Computed properties of Na2Mg2CO (R3m)

This crystal was built from Li2Mg2CO (R3m; itself made from LiMgN by substitution) by replacing Li by Na.

How was it computed?
Structure relaxed by PBEsol in the program VASP.

Computing times, on virtual CPUs of a shared server
Method | k-points | One run
PBEsol (VASP) | 11×11×11 | 3.5 min on 1 CPU
r2SCAN (VASP) | 11×11×11 | 8 min on 2 CPUs
One run is the wall time to compute the 6-atom cell from scratch, at fixed geometry with those k-points, plus any analysis of its bands, orbitals and charges, which differs between methods.

The cell's proportions changed by 22% as it relaxed. A machine-learned potential finds that this structure, once disturbed, distorts and gains at least 121 meV per atom. The formation energy's elemental references include diamond-cubic C.

What does the calculation predict?
Property | PBEsol
Formation energy (eV/atom) | −0.206
Volume per atom (Å³) | 15.37

It has no band gap in PBEsol. Local-orbital PBE in the program CP2K has no result, as it failed a test of convergence. The machine-learned potential MACE-MPA-0 has no result, as it relaxes the crystal to another structure.

Where are the atoms?
The crystal is trigonal (R3m). Its primitive cell in fractional coordinates:
a, b, c = 3.804, 3.804, 7.677 Å; α, β, γ = 90°, 104.34°, 120°
Na 0.7535 0.8768 0.6303
Na 0.7611 0.3806 0.1417
C 0.0021 0.501 0.5031
O 0.9589 0.9795 0.9384
Mg 0.2317 0.6159 0.8476
Mg 0.2926 0.1463 0.439